Computed properties of In2SbAlP3As (Pm)

In2SbAlP3As was derived from In3AlP3As (Amm2; itself made from InP by substitution) by replacing 33.3% of the In by Sb in an ordered pattern.

Our DFT code relaxed the cell in PBEsol, with our DFT code's soft PAW datasets, plane waves to 420 eV, Gaussian smearing of 0.1 eV. A copy was also relaxed with the hybrid HSE06 (our DFT code), the machine-learned potential PET-MAD-S 1.6 and r2SCAN (our DFT code).

Computing times, on virtual CPUs of a shared AMD EPYC server
Method | k-points | One run
PBEsol (our DFT code) | 9×5×5 | 51 s on 1 CPU
r2SCAN (our DFT code) | 9×5×5 | 56 s on 1 CPU
HLE17 (VASP) | 9×5×5 | not given
HSEsol (VASP) | 5×3×3 | not given
HSE06 (our DFT code) | 9×5×5 | 97 s on 6 CPUs
HSE06 (VASP) | 10×6×6 | not given
PET-MAD-S 1.6 | n/a | under 1 s on 1 CPU
One run is the wall time to compute the 8-atom cell from scratch, at fixed geometry with those k-points, plus any analysis of its bands, orbitals and charges, which differs between methods. HSE06 (VASP) takes its exact exchange from every second k-point along each axis.

A machine-learned potential finds that this structure, once disturbed, distorts and gains at least 6 meV per atom. The formation energy's elemental references include orthorhombic P. HSE06 tends to make a metal's bands too wide and its moments too large, so a GGA is often nearer to measurement. The density of states is a broadened average over interpolated bands, and can be 20% or more from the value at the Fermi level itself.

Formation energy (eV/atom): PBEsol gives −0.090, HSE06 gives −0.180, PET-MAD-S 1.6 gives −0.203, r2SCAN gives −0.212
Volume per atom (Å³): PBEsol gives 24.85, HSE06 gives 25.25, PET-MAD-S 1.6 gives 25.36, r2SCAN gives 25.37
Density of states within 0.4 eV of E_F (states/eV per atom): PBEsol gives 0.12, HSE06 gives 0.06, r2SCAN gives 0.09

It has no band gap in PBEsol. It has none in HSE06 either. The tight-binding model GFN1-xTB has no result, as it failed a test of convergence.

At 0 K, PBEsol finds almost no stiffness against one strain, though PBEsol in the program VASP finds no imaginary vibration at the zone centre.

The crystal is monoclinic (Pm). Its primitive cell in fractional coordinates:
a, b, c = 4.173, 6.792, 7.641 Å; α, β, γ = 66.6°, 90°, 90°
Al 0 0.9623 0.002
P 0.5 0.6631 0.621
P 0 0.5876 0.1432
P 0 0.1117 0.6679
As 0.5 0.0797 0.0938
Sb 0.5 0.0746 0.4757
In 0.5 0.4953 0.9932
In 0 0.5257 0.5031